Computed properties of In2AgZn (Pm)

In2AgZn was modelled from Au2AgZn (Pm) by replacing Au by In.

How was it computed?
Structure relaxed by PBEsol in our DFT code. Relaxed separately: the hybrid HSE06 (our DFT code).

Computing times, on virtual CPUs of a shared AMD EPYC server
Method | k-points | One run
PBEsol (our DFT code) | 13×8×7 | 84 s on 1 CPU
r2SCAN (our DFT code) | 13×8×7 | 72 s on 1 CPU
HSE06 (our DFT code) | 11×7×6 | 2.7 min on 4 CPUs
One run is the wall time to compute the 4-atom cell from scratch, at fixed geometry with those k-points, plus any analysis of its bands, orbitals and charges, which differs between methods.

The cell's proportions changed by 37% as it relaxed. The relaxed crystal lies within 0.1 Å of the higher symmetry Amm2. In a test of crystals so near a higher symmetry, about one in twenty had stopped over 1 meV per atom short of its minimum. The plasma energy is the unscreened one, from the bands' slopes on the Fermi surface, which was sampled on a fine grid of its own, and not on the k-mesh. It is not the plasmon's energy, which is shifted by transitions between bands. Among metals that have been measured, Drude fits to optical data mostly come within 10% of such values for simple and noble metals. They are up to about 40% lower for transition metals and their compounds, and lower still for strongly correlated ones. The mean over directions is a root mean square. The product ρλ of resistivity and mean free path follows from the Fermi surface alone, which was sampled on a fine grid of its own, and not on the k-mesh. It assumes one mean free path λ for all electrons, and gives neither ρ nor λ by itself. The smaller it is, the less resistivity a thin film's or wire's surfaces add. As a guide to real films it is rough: among metals that have been measured, fits to resistivity against thickness match it for some, and are larger for most, at times tenfold. The mean over directions is a harmonic one. HSE06 tends to make a metal's bands too wide and its moments too large, so a GGA is often nearer to measurement.

Where are the atoms?
data_In2AgZn
_symmetry_space_group_name_H-M 'Pm'
_symmetry_Int_Tables_number 6
_cell_length_a 3.702
_cell_length_b 4.318
_cell_length_c 5.38
_cell_angle_alpha 90
_cell_angle_beta 109.42
_cell_angle_gamma 90
loop_
_atom_site_label
_atom_site_fract_x
_atom_site_fract_y
_atom_site_fract_z
Zn1 0.7695 0.5 0.72
Ag1 0.9241 0 0.0262
In1 0.2018 0 0.578
In2 0.4981 0.5 0.1789

What does the calculation predict?
Property | PBEsol | HSE06
Formation energy (eV/atom) | 0.011 | 0.008
Volume per atom (Å³) | 20.27 | 21.30
Drude plasma energy (mean over directions), in eV | 8.19 | n/a
Resistivity times mean free path, ρλ (mean over directions), in 10⁻¹⁶ Ω m² | 9.81 | n/a

It has no band gap in PBEsol. It has none in HSE06 either. BEEF-vdW in the program VASP disagrees on the volume per atom, giving 22.99 Å³. GAM in the program VASP has no result, as its relaxation didn't settle in 14 steps.

What is known of its stability?
At 0 K, PBEsol finds an imaginary vibration in a supercell of 96 atoms, which may only come from too few k-points, though r2SCAN in our DFT code finds no imaginary vibration at the zone centre.